Relaxed structures: HgGeN2

Superlattices of HgGeN2 and HgSiN2 were built with (0001) interfaces. Each has n planes of Ge and then n of Si, and n was varied. Indices refer to the conventional cell of the ordered crystal (P3m1). Each stands free: its atoms and lattice relaxed, so the two kinds of layer share one in-plane lattice. The two pure crystals are given unstrained, in the same structure.

Hg2SiGeN4 (P3m1), 2 + 2 superlattice, relaxed in PBEsol (VASP) (doubtful):
{"group": "P3m1", "cell": {"a": 3.181, "c": 23.695}, "sites": [["Ge", "1a", 0, 0, 0.6283], ["Ge", "1a", 0, 0, 0.8824], ["Hg", "1c", "2/3", "1/3", 0.01], ["Hg", "1c", "2/3", "1/3", 0.2559], ["Hg", "1c", "2/3", "1/3", 0.5018], ["Hg", "1c", "2/3", "1/3", 0.7559], ["N", "1a", 0, 0, 0.2018], ["N", "1a", 0, 0, 0.4478], ["N", "1a", 0, 0, 0.7022], ["N", "1a", 0, 0, 0.9562], ["N", "1c", "2/3", "1/3", 0.1061], ["N", "1c", "2/3", "1/3", 0.3521], ["N", "1c", "2/3", "1/3", 0.597], ["N", "1c", "2/3", "1/3", 0.851], ["Si", "1a", 0, 0, 0.1327], ["Si", "1a", 0, 0, 0.3786]]}

HgSiN2 (P3m1), relaxed in PBEsol (VASP):
{"group": "P3m1", "cell": {"a": 3.1, "c": 5.907}, "sites": [["Hg", "1c", "2/3", "1/3", 0.0256], ["N", "1a", 0, 0, 0.7991], ["N", "1c", "2/3", "1/3", 0.4128], ["Si", "1a", 0, 0, 0.5225]]}
